Relaxed structures: Zr6Ga2Al

In Zr6Ga2Al, every Ga atom was replaced by Si or Ge. Each began in the structure of Zr6Ga2Al, and the atoms and the lattice relaxed within its symmetry.

Zr6Ga2Al (P-62m), relaxed in LDA (GPAW):
{"group": "P-62m", "cell": {"a": 7.408, "c": 3.724}, "sites": [["Al", "1b", 0, 0, 0.5], ["Ga", "2c", "1/3", "2/3", 0], ["Zr", "3f", 0, 0.7309, 0], ["Zr", "3g", 0, 0.4021, 0.5]]}

Zr6Ga2Al (P-62m), relaxed in SCAN (VASP):
{"group": "P-62m", "cell": {"a": 7.517, "c": 3.814}, "sites": [["Al", "1b", 0, 0, 0.5], ["Ga", "2c", "1/3", "2/3", 0], ["Zr", "3f", 0, 0.7333, 0], ["Zr", "3g", 0, 0.4028, 0.5]]}

Zr6Ga2Al (P-62m), relaxed in r2SCAN-L (VASP):
{"group": "P-62m", "cell": {"a": 7.566, "c": 3.788}, "sites": [["Al", "1b", 0, 0, 0.5], ["Ga", "2c", "1/3", "2/3", 0], ["Zr", "3f", 0, 0.7321, 0], ["Zr", "3g", 0, 0.3997, 0.5]]}

Zr6Si2Al (P-62m), relaxed in PBEsol (our DFT code):
{"group": "P-62m", "cell": {"a": 7.386, "c": 3.754}, "sites": [["Al", "1b", 0, 0, 0.5], ["Si", "2c", "1/3", "2/3", 0], ["Zr", "3f", 0, 0.7348, 0], ["Zr", "3g", 0, 0.4087, 0.5]]}

Zr6Si2Al (P-62m), relaxed in LDA (GPAW):
{"group": "P-62m", "cell": {"a": 7.306, "c": 3.735}, "sites": [["Al", "1b", 0, 0, 0.5], ["Si", "2c", "1/3", "2/3", 0], ["Zr", "3f", 0, 0.7354, 0], ["Zr", "3g", 0, 0.4106, 0.5]]}

Zr6Si2Al (P-62m), relaxed in SCAN (VASP):
{"group": "P-62m", "cell": {"a": 7.433, "c": 3.805}, "sites": [["Al", "1b", 0, 0, 0.5], ["Si", "2c", "1/3", "2/3", 0], ["Zr", "3f", 0, 0.7362, 0], ["Zr", "3g", 0, 0.4086, 0.5]]}

Zr6Si2Al (P-62m), relaxed in r2SCAN-L (VASP):
{"group": "P-62m", "cell": {"a": 7.435, "c": 3.809}, "sites": [["Al", "1b", 0, 0, 0.5], ["Si", "2c", "1/3", "2/3", 0], ["Zr", "3f", 0, 0.7362, 0], ["Zr", "3g", 0, 0.4076, 0.5]]}

Zr6Ge2Al (P-62m), relaxed in PBEsol (our DFT code):
{"group": "P-62m", "cell": {"a": 7.422, "c": 3.781}, "sites": [["Al", "1b", 0, 0, 0.5], ["Ge", "2c", "1/3", "2/3", 0], ["Zr", "3f", 0, 0.7382, 0], ["Zr", "3g", 0, 0.4074, 0.5]]}

Zr6Ge2Al (P-62m), relaxed in LDA (GPAW):
{"group": "P-62m", "cell": {"a": 7.339, "c": 3.758}, "sites": [["Al", "1b", 0, 0, 0.5], ["Ge", "2c", "1/3", "2/3", 0], ["Zr", "3f", 0, 0.7384, 0], ["Zr", "3g", 0, 0.409, 0.5]]}

Zr6Ge2Al (P-62m), relaxed in SCAN (VASP):
{"group": "P-62m", "cell": {"a": 7.465, "c": 3.827}, "sites": [["Al", "1b", 0, 0, 0.5], ["Ge", "2c", "1/3", "2/3", 0], ["Zr", "3f", 0, 0.7396, 0], ["Zr", "3g", 0, 0.4076, 0.5]]}

Zr6Ge2Al (P-62m), relaxed in r2SCAN-L (VASP):
{"group": "P-62m", "cell": {"a": 7.476, "c": 3.838}, "sites": [["Al", "1b", 0, 0, 0.5], ["Ge", "2c", "1/3", "2/3", 0], ["Zr", "3f", 0, 0.7403, 0], ["Zr", "3g", 0, 0.4062, 0.5]]}

Zr6Si2Al (P-62m), held on the lattice of Zr6Ga2Al, relaxed in r2SCAN (our DFT code):
{"group": "P-62m", "cell": {"a": 7.569, "c": 3.796}, "sites": [["Al", "1b", 0, 0, 0.5], ["Si", "2c", "1/3", "2/3", 0], ["Zr", "3f", 0, 0.7349, 0], ["Zr", "3g", 0, 0.4068, 0.5]]}

Zr6Si2Al (P-62m), held on the lattice of Zr6Ga2Al, relaxed in PBEsol (our DFT code):
{"group": "P-62m", "cell": {"a": 7.492, "c": 3.751}, "sites": [["Al", "1b", 0, 0, 0.5], ["Si", "2c", "1/3", "2/3", 0], ["Zr", "3f", 0, 0.7336, 0], ["Zr", "3g", 0, 0.4077, 0.5]]}

Zr6Si2Al (P-62m), held on the lattice of Zr6Ga2Al, relaxed in LDA (GPAW):
{"group": "P-62m", "cell": {"a": 7.408, "c": 3.724}, "sites": [["Al", "1b", 0, 0, 0.5], ["Si", "2c", "1/3", "2/3", 0], ["Zr", "3f", 0, 0.7341, 0], ["Zr", "3g", 0, 0.4093, 0.5]]}

Zr6Si2Al (P-62m), held on the lattice of Zr6Ga2Al, relaxed in SCAN (VASP):
{"group": "P-62m", "cell": {"a": 7.516, "c": 3.815}, "sites": [["Al", "1b", 0, 0, 0.5], ["Si", "2c", "1/3", "2/3", 0], ["Zr", "3f", 0, 0.7359, 0], ["Zr", "3g", 0, 0.4081, 0.5]]}

Zr6Si2Al (P-62m), held on the lattice of Zr6Ga2Al, relaxed in r2SCAN-L (VASP):
{"group": "P-62m", "cell": {"a": 7.566, "c": 3.788}, "sites": [["Al", "1b", 0, 0, 0.5], ["Si", "2c", "1/3", "2/3", 0], ["Zr", "3f", 0, 0.7348, 0], ["Zr", "3g", 0, 0.4064, 0.5]]}
